Monoclinic K2IBr3 from first principles

This crystal was modelled from KBr2 (C2/m) by replacing 25% of the Br by I in an ordered pattern. Relaxed with PBEsol (GPAW) in place of PBEsol (VASP), this cell has proportions that differ by 3%, so its geometry is uncertain.

We optimised the atoms and lattice with plane-wave PBEsol in VASP, keeping the symmetry. We then ran the hybrid HSE06 (VASP) on the result. For comparison we relaxed it with the machine-learned potential MACE-MPA-0.

Computing times, on virtual CPUs of a shared Intel Xeon server
Method | k-points | One run
PBEsol (VASP) | 7×7×3 | 2.3 min on 1 CPU
r2SCAN (VASP) | 7×7×3 | 4.8 min on 1 CPU
DD-r2SCANH (VASP) | 4×4×2 | 1.8 min on 12 CPUs
HSE06 (VASP) | 4×4×2 | 2.1 min on 12 CPUs
MACE-MPA-0 | n/a | under 1 s on 1 CPU
One run is the wall time to compute the 6-atom cell from scratch, at fixed geometry with those k-points, plus any analysis of its bands, orbitals and charges, which differs between methods. One run of DD-r2SCANH (VASP) leaves out the run for its permittivity. Semilocal runs correct the energies, forces and stresses of HSE06 (VASP) for a coarse k-mesh, and a single run's time leaves them out.

Spin-orbit coupling is left out of the properties listed below, though the crystal holds I. The formation energy's elemental references include the Br2 molecule and the I2 molecule. The HSE06 k-mesh is coarse, which can put its gap about 0.05 eV off.

The crystal is monoclinic (C2/m). Its primitive cell in extended XYZ format, in Å:
6
Lattice="4.3277 -2.4321 -0.1089 4.3277 2.4321 -0.1089 -4.0589 0 11.8058" pbc="T T T"
K -0.513 0 7.635
K 5.11 0 3.953
I 0 0 0
Br 2.298 0 5.794
Br -0.734 0 2.6
Br 5.33 0 8.988

Property | PBEsol | HSE06 | MACE-MPA-0
Band gap (eV) | 1.91 | 3.07 | n/a
Formation energy (eV/atom) | −1.331 | n/a | −1.365
Volume per atom (Å³) | 41.06 | n/a | 45.74
Bulk modulus (GPa) | n/a | n/a | 10

In PBEsol the gap is nearly direct; the valence edge is mainly I p and Br p; the conduction edge is mainly I p and Br p. In GPAW, PBEsol gives a volume per atom of 40.03 Å³. The hybrid DD-r2SCANH in the program VASP disagrees on the band gap, giving 4.54 eV.

At 0 K, PBEsol finds no imaginary vibration at the zone centre, though local-orbital WC in the program SIESTA finds almost no stiffness against one strain. Its PBEsol energy of mixing from KBr2 and KI2 in the C2/m structure is −67 meV/atom.